Relaxed structures: TiTaSi4

In TiTaSi4, every Ti atom was replaced by Zr, Nb or Hf. Each began in the structure of TiTaSi4, and the atoms and the lattice relaxed within its symmetry.

ZrTaSi4 (F222), relaxed in LDA (GPAW):
{"group": "F222", "cell": {"a": 4.9, "b": 8.397, "c": 8.692}, "sites": [["Si", "8f", 0, 0.1543, 0], ["Si", "8i", 0.25, 0.0935, 0.25], ["Ta", "4d", 0.25, 0.25, 0.75], ["Zr", "4b", 0, 0, 0.5]]}

NbTaSi4 (F222), relaxed in LDA (GPAW):
{"group": "F222", "cell": {"a": 4.739, "b": 8.332, "c": 8.608}, "sites": [["Nb", "4b", 0, 0, 0.5], ["Si", "8f", 0, 0.1537, 0], ["Si", "8i", 0.25, 0.096, 0.25], ["Ta", "4d", 0.25, 0.25, 0.75]]}

HfTaSi4 (F222), relaxed in LDA (GPAW):
{"group": "F222", "cell": {"a": 4.875, "b": 8.369, "c": 8.661}, "sites": [["Hf", "4b", 0, 0, 0.5], ["Si", "8f", 0, 0.1542, 0], ["Si", "8i", 0.25, 0.0933, 0.25], ["Ta", "4d", 0.25, 0.25, 0.75]]}

ZrTaSi4 (F222), held on the lattice of TiTaSi4, relaxed in LDA (GPAW):
{"group": "F222", "cell": {"a": 4.751, "b": 8.207, "c": 8.509}, "sites": [["Si", "8f", 0, 0.1557, 0], ["Si", "8i", 0.25, 0.0926, 0.25], ["Ta", "4d", 0.25, 0.25, 0.75], ["Zr", "4b", 0, 0, 0.5]]}
